Relaxed structures: SnSe

A uniaxial stress strained SnSe along [001]. Positive strain is tensile. The atoms and the rest of the lattice relaxed, so that the only stress is the imposed one.

SnSe (Cmcm), -1% uniaxial strain along [001], relaxed in r2SCAN+rVV10 (VASP):
{"group": "Cmcm", "cell": {"a": 4.272, "b": 11.813, "c": 4.191}, "sites": [["Se", "4c", 0, 0.3545, 0.25], ["Sn", "4c", 0, 0.1252, 0.25]]}

SnSe (Cmcm), -1% uniaxial strain along [001], relaxed in rev-vdW-DF2 (VASP):
{"group": "Cmcm", "cell": {"a": 4.286, "b": 11.766, "c": 4.23}, "sites": [["Se", "4c", 0, 0.358, 0.25], ["Sn", "4c", 0, 0.1249, 0.25]]}

SnSe (Cmcm), +1% uniaxial strain along [001], relaxed in r2SCAN+rVV10 (VASP):
{"group": "Cmcm", "cell": {"a": 4.23, "b": 11.801, "c": 4.275}, "sites": [["Se", "4c", 0, 0.3551, 0.75], ["Sn", "4c", 0, 0.126, 0.75]]}

SnSe (Cmcm), +1% uniaxial strain along [001], relaxed in rev-vdW-DF2 (VASP):
{"group": "Cmcm", "cell": {"a": 4.242, "b": 11.752, "c": 4.316}, "sites": [["Se", "4c", 0, 0.3588, 0.75], ["Sn", "4c", 0, 0.1257, 0.75]]}

SnSe (Cmcm), +2% uniaxial strain along [001], relaxed in r2SCAN+rVV10 (VASP):
{"group": "Cmcm", "cell": {"a": 4.21, "b": 11.796, "c": 4.318}, "sites": [["Se", "4c", 0, 0.3555, 0.75], ["Sn", "4c", 0, 0.1264, 0.75]]}

SnSe (Cmcm), +2% uniaxial strain along [001], relaxed in rev-vdW-DF2 (VASP):
{"group": "Cmcm", "cell": {"a": 4.222, "b": 11.738, "c": 4.359}, "sites": [["Se", "4c", 0, 0.3594, 0.75], ["Sn", "4c", 0, 0.1261, 0.75]]}

SnSe (Cmcm), +2% uniaxial strain along [001], other dimensions held, relaxed in r2SCAN+rVV10 (VASP):
{"group": "Cmcm", "cell": {"a": 4.251, "b": 11.806, "c": 4.318}, "sites": [["Se", "4c", 0, 0.3557, 0.75], ["Sn", "4c", 0, 0.1271, 0.75]]}

SnSe (Cmcm), +2% uniaxial strain along [001], other dimensions held, relaxed in rev-vdW-DF2 (VASP):
{"group": "Cmcm", "cell": {"a": 4.264, "b": 11.759, "c": 4.359}, "sites": [["Se", "4c", 0, 0.3595, 0.75], ["Sn", "4c", 0, 0.1268, 0.75]]}
